Relaxed structures: ScRuSi

In ScRuSi, every Ru atom was replaced by Cu, Rh or Ir. Each began in the structure of ScRuSi, and the atoms and the lattice relaxed within its symmetry.

ScCuSi (P-62m), relaxed in r2SCAN:
{"group": "P-62m", "cell": {"a": 6.383, "c": 3.934}, "sites": [["Cu", "3g", 0, 0.758, 0.5], ["Sc", "3f", 0, 0.4308, 0], ["Si", "1a", 0, 0, 0], ["Si", "2d", "1/3", "2/3", 0.5]]}

ScRhSi (P-62m), relaxed in PBEsol:
{"group": "P-62m", "cell": {"a": 6.552, "c": 3.72}, "sites": [["Rh", "3g", 0, 0.7552, 0.5], ["Sc", "3f", 0, 0.4192, 0], ["Si", "1a", 0, 0, 0], ["Si", "2d", "1/3", "2/3", 0.5]]}

ScIrSi (P-62m), relaxed in r2SCAN:
{"group": "P-62m", "cell": {"a": 6.538, "c": 3.806}, "sites": [["Ir", "3g", 0, 0.7532, 0.5], ["Sc", "3f", 0, 0.4201, 0], ["Si", "1a", 0, 0, 0], ["Si", "2d", "1/3", "2/3", 0.5]]}

ScIrSi (P-62m), relaxed in PBEsol:
{"group": "P-62m", "cell": {"a": 6.507, "c": 3.779}, "sites": [["Ir", "3g", 0, 0.753, 0.5], ["Sc", "3f", 0, 0.4203, 0], ["Si", "1a", 0, 0, 0], ["Si", "2d", "1/3", "2/3", 0.5]]}

ScCuSi (P-62m), held on the lattice of ScRuSi, relaxed in r2SCAN:
{"group": "P-62m", "cell": {"a": 6.894, "c": 3.355}, "sites": [["Cu", "3g", 0, 0.735, 0.5], ["Sc", "3f", 0, 0.4013, 0], ["Si", "1a", 0, 0, 0], ["Si", "2d", "1/3", "2/3", 0.5]]}

ScCuSi (P-62m), held on the lattice of ScRuSi, relaxed in PBEsol:
{"group": "P-62m", "cell": {"a": 6.852, "c": 3.329}, "sites": [["Cu", "3g", 0, 0.7333, 0.5], ["Sc", "3f", 0, 0.4, 0], ["Si", "1a", 0, 0, 0], ["Si", "2d", "1/3", "2/3", 0.5]]}
